Crystal record: CaLa3Pt2Si2 (Cm)

CaLa3Pt2Si2 was built from Ca2PtSi (P21/m) by replacing 75% of the Ca by La in an ordered pattern, then rearranging the La and Ca atoms into a pattern of space group Cm.

How was it computed?
The DFT code relaxed the cell in r2SCAN, with the DFT code's soft PAW datasets, plane waves to 500 eV, Gaussian smearing of 0.1 eV. That geometry also served for the hybrid HSE06. A copy was also relaxed with PBEsol.

Computing times, on virtual CPUs of a shared AMD EPYC server
Method | k-points | One run
r2SCAN | 5×5×4 | 2.8 min on 2 CPUs
PBEsol | 5×5×4 | 4.1 min on 2 CPUs
HSE06 | 5×5×4 | 2.5 min on 8 CPUs
One run is the wall time to compute the 16-atom cell from scratch, at fixed geometry with those k-points, plus any analysis of its bands, orbitals and charges, which differs between methods.

HSE06 tends to make a metal's bands too wide and its moments too large, so a GGA is often nearer to measurement. The density of states is a broadened average over interpolated bands, and can be 20% or more from the value at the Fermi level itself.

Where are the atoms?
The crystal is monoclinic (Cm). Its primitive cell in POSCAR format:
CaLa3Pt2Si2
1.0
-5.7194 4.3597 0.0907
-5.7194 -4.3597 0.0907
3.6965 0 8.1092
Si La Ca Pt
4 6 2 4
Direct
0.1831 0.4406 0.2813
0.6906 0.9331 0.2813
0.3169 0.0669 0.7145
0.8089 0.5589 0.7144
0.4758 0.7369 0.4191
0.9869 0.2258 0.4191
0.0208 0.7708 0.5851
0.4776 0.723 0.9276
0.973 0.2276 0.9276
0.5215 0.2715 0.0697
0.5161 0.2661 0.5691
0.013 0.763 0.0628
0.68 0.9292 0.7793
0.1792 0.43 0.7793
0.8153 0.5653 0.2139
0.3245 0.0745 0.2199

What does the calculation predict?
Property | r2SCAN | HSE06 | PBEsol
Formation energy (eV/atom) | −0.966 | n/a | −0.868
Volume per atom (Å³) | 25.46 | n/a | 24.51
Density of states within 0.4 eV of E_F (states/eV per atom) | 0.70 | 0.57 | 0.77

It has no band gap in r2SCAN. It has none in HSE06 either.

What is known of its stability?
At 0 K, the machine-learned potential PET-MAD-S 1.6 finds no imaginary vibration at the zone centre. In r2SCAN another ordering, of space group Pm, lies 5 meV/atom lower.